Relaxed structures: TbZrSb

Films of TbZrSb with (100) faces were cut to different thicknesses. Each has the bulk's composition, and bare surfaces. The in-plane lattice was held at the bulk's, and all atoms relaxed.

TbZrSb (I4/mmm), spin-polarized, relaxed in PBEsol:
{"group": "I4/mmm", "cell": {"a": 4.227, "c": 16.507}, "sites": [["Sb", "4e", 0, 0, 0.3685], ["Tb", "4e", 0, 0, 0.1772], ["Zr", "4c", 0, 0.5, 0]]}

TbZrSb (I4/mmm), spin-polarized, relaxed in r2SCAN:
{"group": "I4/mmm", "cell": {"a": 4.282, "c": 16.773}, "sites": [["Sb", "4e", 0, 0, 0.3698], ["Tb", "4e", 0, 0, 0.1777], ["Zr", "4c", 0, 0.5, 0]]}

The (100) surface of TbZrSb (I4/mmm), 4.2 Å film, spin-polarized, relaxed in PBEsol:
12
Lattice="16.5067 0 0 0 4.227 0 0 0 15.1138" pbc="T T F"
Zr 0 0 6.499
Zr 8.253 0 6.515
Sb 2.143 2.113 6.522
Tb 5.46 2.113 6.48
Tb 11.047 2.113 6.48
Sb 14.363 2.113 6.522
Tb 2.793 0 8.634
Sb 6.11 0 8.592
Sb 10.397 0 8.592
Tb 13.713 0 8.634
Zr 0 2.113 8.599
Zr 8.253 2.113 8.615
